Relaxed structures: Ba2Pt3PdZn4

One point defect at a time was put into Ba2Pt3PdZn4: Zn vacancy (site 3 of 3); Zn-on-Pt antisite (4-fold site). The perfect cell has 30 atoms. Its lattice was held, and the atoms relaxed.

Ba2Pt3PdZn4 (P-4m2), relaxed in r2SCAN+D3(BJ)-ATM:
{"group": "P-4m2", "cell": {"a": 4.426, "c": 10.428}, "sites": [["Ba", "2g", 0, 0.5, 0.754], ["Pd", "1a", 0, 0, 0], ["Pt", "1b", 0.5, 0.5, 0], ["Pt", "2g", 0, 0.5, 0.3723], ["Zn", "1c", 0.5, 0.5, 0.5], ["Zn", "1d", 0, 0, 0.5], ["Zn", "2g", 0, 0.5, 0.1243]]}

A neutral Zn vacancy (site 3 of 3) in Ba2Pt3PdZn4 (P-4m2), 30-atom cell, relaxed in r2SCAN:
29
Lattice="4.4538 4.4538 0 8.9077 -4.4538 0 0 0 -10.4246" pbc="T T T"
Pt 6.799 -2.231 -10.408
Pt 11.017 -2.223 -10.408
Zn 2.196 0.003 -9.167
Zn 6.711 -0.003 -9.167
Zn 11.135 0 -9.158
Ba 4.458 -2.228 -7.956
Ba 4.45 2.228 -7.956
Ba 8.908 -2.227 -7.693
Pt 2.264 -0.035 -6.559
Pt 6.644 0.035 -6.559
Pt 11.135 0 -6.548
Zn 6.513 -2.204 -5.23
Zn 4.454 0 -5.175
Zn 8.884 0.161 -5.224
Zn 2.395 2.204 -5.23
Zn 6.681 2.227 -5.186
Zn 4.478 4.293 -5.224
Pt 8.908 -2.227 -4.373
Pt 4.407 -2.193 -3.764
Pt 4.501 2.193 -3.764
Ba 11.135 0 -2.551
Ba 6.76 -0.1 -2.493
Ba 2.148 0.1 -2.493
Zn 8.959 2.117 -1.134
Zn 4.402 2.337 -1.134
Pd 8.888 -4.119 -0.025
Pd 8.927 -0.335 -0.025
Pd 4.454 0 -0.021
Pt 6.681 2.227 -0.008

A neutral Zn vacancy (site 3 of 3) in Ba2Pt3PdZn4 (P-4m2), 30-atom cell, relaxed in PBEsol:
29
Lattice="4.3738 4.3738 0 8.7477 -4.3738 0 0 0 -10.4863" pbc="T T T"
Pt 6.702 -2.193 -10.483
Pt 10.793 -2.181 -10.483
Zn 2.158 0.007 -9.202
Zn 6.59 -0.007 -9.202
Zn 10.935 0 -9.19
Ba 4.38 -2.188 -8.008
Ba 4.368 2.188 -8.008
Ba 8.748 -2.187 -7.731
Pt 2.225 -0.036 -6.626
Pt 6.523 0.036 -6.626
Pt 10.935 0 -6.604
Zn 6.385 -2.159 -5.262
Zn 8.718 0.17 -5.259
Zn 2.363 2.159 -5.262
Zn 4.403 4.204 -5.259
Zn 4.374 0 -5.207
Zn 6.561 2.187 -5.218
Pt 8.748 -2.187 -4.358
Pt 4.32 -2.145 -3.755
Pt 4.428 2.145 -3.755
Ba 10.935 0 -2.571
Ba 6.644 -0.1 -2.502
Ba 2.104 0.1 -2.502
Zn 8.807 2.083 -1.156
Zn 4.314 2.291 -1.156
Pd 8.732 -4.073 -0.035
Pd 8.764 -0.3 -0.035
Pd 4.374 0 -0.02
Pt 6.561 2.187 -0.009

A neutral Zn vacancy (site 3 of 3) in Ba2Pt3PdZn4 (P-4m2), 30-atom cell, relaxed in r2SCAN+D3(BJ)-ATM:
29
Lattice="4.4259 4.4259 0 8.8518 -4.4259 0 0 0 -10.4282" pbc="T T T"
Pt 6.762 -2.218 -10.416
Pt 10.941 -2.208 -10.416
Zn 2.183 0.004 -9.165
Zn 6.669 -0.004 -9.165
Zn 11.065 0 -9.156
Ba 4.431 -2.215 -7.958
Ba 4.421 2.215 -7.958
Ba 8.852 -2.213 -7.696
Pt 2.25 -0.035 -6.57
Pt 6.602 0.035 -6.57
Pt 11.065 0 -6.556
Zn 6.471 -2.188 -5.231
Zn 4.426 0 -5.178
Zn 8.826 0.161 -5.226
Zn 2.381 2.188 -5.231
Zn 6.639 2.213 -5.188
Zn 4.451 4.265 -5.226
Pt 8.852 -2.213 -4.349
Pt 4.376 -2.176 -3.757
Pt 4.476 2.176 -3.757
Ba 11.065 0 -2.553
Ba 6.721 -0.102 -2.493
Ba 2.131 0.102 -2.493
Zn 8.905 2.107 -1.14
Zn 4.373 2.319 -1.14
Pd 8.834 -4.104 -0.03
Pd 8.87 -0.322 -0.03
Pd 4.426 0 -0.021
Pt 6.639 2.213 -0.008

A neutral Zn-on-Pt antisite (4-fold site) in Ba2Pt3PdZn4 (P-4m2), 30-atom cell, relaxed in r2SCAN:
{"group": "C222", "cell": {"a": 6.299, "b": 18.896, "c": 10.425}, "sites": [["Ba", "4k", 0.25, 0.25, 0.2383], ["Ba", "8l", 0.2475, 0.4136, 0.7476], ["Pd", "2b", 0, 0.5, 0], ["Pd", "4g", 0, 0.156, 0], ["Pt", "4g", 0, 0.3417, 0], ["Pt", "4k", 0.25, 0.25, 0.6371], ["Pt", "8l", 0.2491, 0.085, 0.379], ["Zn", "2a", 0, 0, 0], ["Zn", "2c", 0, 0.5, 0.5], ["Zn", "2d", 0, 0, 0.5], ["Zn", "4h", 0, 0.1716, 0.5], ["Zn", "4h", 0, 0.3289, 0.5], ["Zn", "4k", 0.25, 0.25, 0.895], ["Zn", "8l", 0.2472, 0.4196, 0.1334]]}

A neutral Zn-on-Pt antisite (4-fold site) in Ba2Pt3PdZn4 (P-4m2), 30-atom cell, relaxed in PBEsol:
{"group": "C222", "cell": {"a": 6.186, "b": 18.557, "c": 10.486}, "sites": [["Ba", "4k", 0.25, 0.25, 0.2355], ["Ba", "8l", 0.248, 0.4131, 0.7457], ["Pd", "2b", 0, 0.5, 0], ["Pd", "4g", 0, 0.1533, 0], ["Pt", "4g", 0, 0.3443, 0], ["Pt", "4k", 0.25, 0.25, 0.6433], ["Pt", "8l", 0.2491, 0.0858, 0.3787], ["Zn", "2a", 0, 0, 0], ["Zn", "2c", 0, 0.5, 0.5], ["Zn", "2d", 0, 0, 0.5], ["Zn", "4h", 0, 0.1734, 0.5], ["Zn", "4h", 0, 0.3271, 0.5], ["Zn", "4k", 0.25, 0.25, 0.8978], ["Zn", "8l", 0.2474, 0.421, 0.1378]]}

A neutral Zn-on-Pt antisite (4-fold site) in Ba2Pt3PdZn4 (P-4m2), 30-atom cell, relaxed in r2SCAN+D3(BJ)-ATM:
{"group": "C222", "cell": {"a": 6.259, "b": 18.777, "c": 10.428}, "sites": [["Ba", "4k", 0.25, 0.25, 0.2379], ["Ba", "8l", 0.2475, 0.4137, 0.7474], ["Pd", "2b", 0, 0.5, 0], ["Pd", "4g", 0, 0.156, 0], ["Pt", "4g", 0, 0.3419, 0], ["Pt", "4k", 0.25, 0.25, 0.6385], ["Pt", "8l", 0.249, 0.0851, 0.3783], ["Zn", "2a", 0, 0, 0], ["Zn", "2c", 0, 0.5, 0.5], ["Zn", "2d", 0, 0, 0.5], ["Zn", "4h", 0, 0.1718, 0.5], ["Zn", "4h", 0, 0.3286, 0.5], ["Zn", "4k", 0.25, 0.25, 0.8946], ["Zn", "8l", 0.248, 0.42, 0.1338]]}
